Relaxed structures: HfIr3

In HfIr3, one Ir atom in 24 was replaced by Cu or Pt. All runs used one cell of 32 atoms, in which the atoms and the lattice relaxed.

Cu substituting for Ir in HfIr3 (Pm-3m), 1 in 24, relaxed in PBE (VASP):
{"group": "P4/mmm", "cell": {"a": 7.937, "c": 7.89}, "sites": [["Cu", "1a", 0, 0, 0], ["Hf", "4j", 0.2513, 0.2513, 0], ["Hf", "4k", 0.2499, 0.2499, 0.5], ["Ir", "1b", 0, 0, 0.5], ["Ir", "1c", 0.5, 0.5, 0], ["Ir", "1d", 0.5, 0.5, 0.5], ["Ir", "2e", 0, 0.5, 0.5], ["Ir", "2f", 0, 0.5, 0], ["Ir", "8s", 0, 0.2484, 0.2495], ["Ir", "8t", 0.2504, 0.5, 0.2495]]}

Pt substituting for Ir in HfIr3 (Pm-3m), 1 in 24, relaxed in PBE (VASP):
{"group": "P4/mmm", "cell": {"a": 7.935, "c": 7.927}, "sites": [["Hf", "4j", 0.2515, 0.2515, 0], ["Hf", "4k", 0.2499, 0.2499, 0.5], ["Ir", "1b", 0, 0, 0.5], ["Ir", "1c", 0.5, 0.5, 0], ["Ir", "1d", 0.5, 0.5, 0.5], ["Ir", "2e", 0, 0.5, 0.5], ["Ir", "2f", 0, 0.5, 0], ["Ir", "8s", 0, 0.2504, 0.251], ["Ir", "8t", 0.2501, 0.5, 0.2498], ["Pt", "1a", 0, 0, 0]]}
